Relaxed structures: InN

Films of InN with (110) faces were cut to different thicknesses. Each has the bulk's composition, and bare surfaces. The in-plane lattice was held at the bulk's, and all atoms relaxed.

The (110) surface of InN (F-43m), 5.3 Å film, relaxed in PBE (Quantum ESPRESSO):
6
Lattice="5.0538 0 0 0 3.5736 0 0 0 16.5643" pbc="T T F"
N 3.727 0 6.438
In 2.671 1.787 6.645
In 4.988 0 8.282
N 1.168 1.787 8.282
In 2.671 1.787 9.92
N 3.727 0 10.127

The (110) surface of InN (F-43m), 7.1 Å film, relaxed in PBE (Quantum ESPRESSO):
8
Lattice="5.0538 0 0 0 3.5736 0 0 0 18.3465" pbc="T T F"
N 3.739 0 6.442
In 2.687 1.787 6.702
In 5.013 0 8.214
N 1.196 1.787 8.279
N 3.723 0 10.067
In 2.486 1.787 10.133
In 0.16 0 11.645
N 1.212 1.787 11.905

The (110) surface of InN (F-43m), 8.9 Å film, relaxed in PBE (Quantum ESPRESSO):
10
Lattice="5.0538 0 0 0 3.5736 0 0 0 20.1286" pbc="T T F"
N 3.755 0 6.438
In 2.706 1.787 6.683
In 5.013 0 8.239
N 1.202 1.787 8.263
N 3.751 0 10.064
In 2.485 1.787 10.064
In 5.013 0 11.89
N 1.202 1.787 11.866
In 2.706 1.787 13.446
N 3.755 0 13.691

The (110) surface of InN (F-43m), 10.7 Å film, relaxed in PBE (Quantum ESPRESSO):
12
Lattice="5.0538 0 0 0 3.5736 0 0 0 21.9108" pbc="T T F"
N 3.762 0 6.437
In 2.713 1.787 6.687
In 5.026 0 8.228
N 1.212 1.787 8.264
N 3.752 0 10.051
In 2.486 1.787 10.083
In 5.013 0 11.828
N 1.225 1.787 11.86
N 3.739 0 13.647
In 2.499 1.787 13.683
In 0.186 0 15.224
N 1.235 1.787 15.474
